Relaxed structures: Ni2CuIn2

Films of Ni2CuIn2 with (11-20) faces were cut to different thicknesses. Each has the bulk's composition, and bare surfaces. Indices refer to the conventional cell of the ordered crystal (P3m1). The in-plane lattice was held at the bulk's, and all atoms relaxed.

The (11-20) surface of Ni2CuIn2 (P3m1), 4.2 Å film, relaxed in r2SCAN:
10
Lattice="5.0801 0 0 0 7.3432 0 0 0 15.1101" pbc="T T F"
In 0.324 3.6 6.077
In 3.099 6.28 6.536
Ni 0.558 6.221 6.685
Cu 1.753 1.127 6.807
Ni 4.426 1.13 6.87
Ni 4.426 4.801 8.24
Cu 1.753 4.798 8.303
Ni 0.558 2.55 8.425
In 3.099 2.608 8.574
In 0.324 7.272 9.033

The (11-20) surface of Ni2CuIn2 (P3m1), 4.2 Å film, relaxed in PBEsol:
10
Lattice="5.0556 0 0 0 7.3094 0 0 0 15.1101" pbc="T T F"
In 0.331 3.584 6.097
In 3.081 6.244 6.535
Ni 0.554 6.193 6.676
Cu 1.746 1.127 6.8
Ni 4.398 1.126 6.864
Ni 4.398 4.781 8.246
Cu 1.746 4.781 8.31
Ni 0.554 2.539 8.434
In 3.081 2.589 8.575
In 0.331 7.238 9.013

The (11-20) surface of Ni2CuIn2 (P3m1), 4.2 Å film, relaxed in r2SCAN+rVV10:
10
Lattice="5.0587 0 0 0 7.3098 0 0 0 15.1101" pbc="T T F"
In 0.324 3.586 6.085
In 3.085 6.242 6.521
Ni 0.555 6.193 6.682
Cu 1.75 1.127 6.802
Ni 4.404 1.128 6.863
Ni 4.404 4.783 8.247
Cu 1.75 4.781 8.308
Ni 0.555 2.538 8.428
In 3.085 2.587 8.589
In 0.324 7.241 9.025

The (11-20) surface of Ni2CuIn2 (P3m1), 6.3 Å film, relaxed in r2SCAN:
15
Lattice="5.0801 0 0 0 7.3432 0 0 0 17.2201" pbc="T T F"
In 0.346 3.644 6.332
Ni 0.569 6.185 6.433
In 3.094 6.175 6.571
Cu 1.777 1.174 6.673
Ni 4.381 1.192 6.67
Ni 0.593 2.462 8.61
In 3.123 2.545 8.61
Cu 1.752 4.863 8.61
Ni 4.363 4.865 8.61
In 0.315 7.269 8.61
Cu 1.777 1.174 10.547
Ni 4.381 1.192 10.55
In 3.094 6.175 10.649
Ni 0.569 6.185 10.787
In 0.346 3.644 10.888

The (11-20) surface of Ni2CuIn2 (P3m1), 6.3 Å film, relaxed in PBEsol:
15
Lattice="5.0556 0 0 0 7.3094 0 0 0 17.2201" pbc="T T F"
In 0.354 3.634 6.342
Ni 0.562 6.176 6.42
In 3.077 6.141 6.594
Cu 1.771 1.172 6.673
Ni 4.358 1.184 6.681
Ni 0.579 2.45 8.61
In 3.099 2.523 8.61
Cu 1.741 4.832 8.61
Ni 4.338 4.83 8.61
In 0.335 7.226 8.61
Cu 1.771 1.172 10.547
Ni 4.358 1.184 10.54
In 3.077 6.141 10.626
Ni 0.562 6.176 10.8
In 0.354 3.634 10.879

The (11-20) surface of Ni2CuIn2 (P3m1), 6.3 Å film, relaxed in r2SCAN+rVV10:
15
Lattice="5.0587 0 0 0 7.3098 0 0 0 17.2201" pbc="T T F"
In 0.349 3.632 6.338
Ni 0.564 6.171 6.426
In 3.079 6.136 6.581
Cu 1.773 1.172 6.674
Ni 4.361 1.185 6.673
Ni 0.588 2.45 8.61
In 3.108 2.529 8.61
Cu 1.744 4.838 8.61
Ni 4.344 4.838 8.61
In 0.32 7.232 8.61
Cu 1.773 1.172 10.546
Ni 4.361 1.185 10.548
In 3.079 6.136 10.639
Ni 0.564 6.171 10.795
In 0.349 3.632 10.883

The (11-20) surface of Ni2CuIn2 (P3m1), 8.4 Å film, relaxed in r2SCAN:
20
Lattice="5.0801 0 0 0 7.3432 0 0 0 19.3302" pbc="T T F"
In 0.246 3.691 6.171
In 3.088 6.212 6.549
Ni 0.55 6.218 6.552
Cu 1.798 1.153 6.679
Ni 4.417 1.17 6.718
Ni 0.597 2.48 8.345
Cu 1.78 4.841 8.469
Ni 4.365 4.866 8.458
In 3.117 2.446 8.738
In 0.36 7.311 8.794
In 0.36 3.639 10.536
In 3.117 6.117 10.592
Cu 1.78 1.17 10.861
Ni 4.365 1.194 10.873
Ni 0.597 6.152 10.985
Ni 4.417 4.841 12.612
Cu 1.798 4.824 12.651
Ni 0.55 2.547 12.778
In 3.088 2.54 12.781
In 0.246 0.02 13.159

The (11-20) surface of Ni2CuIn2 (P3m1), 8.4 Å film, relaxed in PBEsol:
20
Lattice="5.0556 0 0 0 7.3094 0 0 0 19.3302" pbc="T T F"
In 0.244 3.673 6.181
Ni 0.547 6.194 6.558
In 3.073 6.184 6.567
Cu 1.79 1.154 6.685
Ni 4.389 1.164 6.73
Ni 0.593 2.474 8.353
Cu 1.771 4.816 8.472
Ni 4.344 4.838 8.465
In 3.101 2.427 8.751
In 0.37 7.278 8.793
In 0.37 3.623 10.537
In 3.101 6.082 10.579
Cu 1.771 1.161 10.858
Ni 4.344 1.184 10.865
Ni 0.593 6.128 10.977
Cu 1.79 4.808 12.645
Ni 4.389 4.819 12.601
Ni 0.547 2.54 12.772
In 3.073 2.529 12.763
In 0.244 0.018 13.149

The (11-20) surface of Ni2CuIn2 (P3m1), 8.4 Å film, relaxed in r2SCAN+rVV10:
20
Lattice="5.0587 0 0 0 7.3098 0 0 0 19.3302" pbc="T T F"
In 0.251 3.675 6.181
Ni 0.547 6.195 6.553
In 3.074 6.176 6.558
Cu 1.794 1.154 6.684
Ni 4.394 1.166 6.725
Ni 0.593 2.469 8.353
Cu 1.771 4.82 8.478
Ni 4.346 4.841 8.465
In 3.104 2.432 8.749
In 0.362 7.276 8.792
In 0.362 3.621 10.538
In 3.104 6.086 10.581
Cu 1.771 1.165 10.852
Ni 4.346 1.186 10.866
Ni 0.593 6.124 10.978
Cu 1.794 4.809 12.646
Ni 4.394 4.821 12.606
Ni 0.547 2.54 12.777
In 3.074 2.521 12.772
In 0.251 0.02 13.15
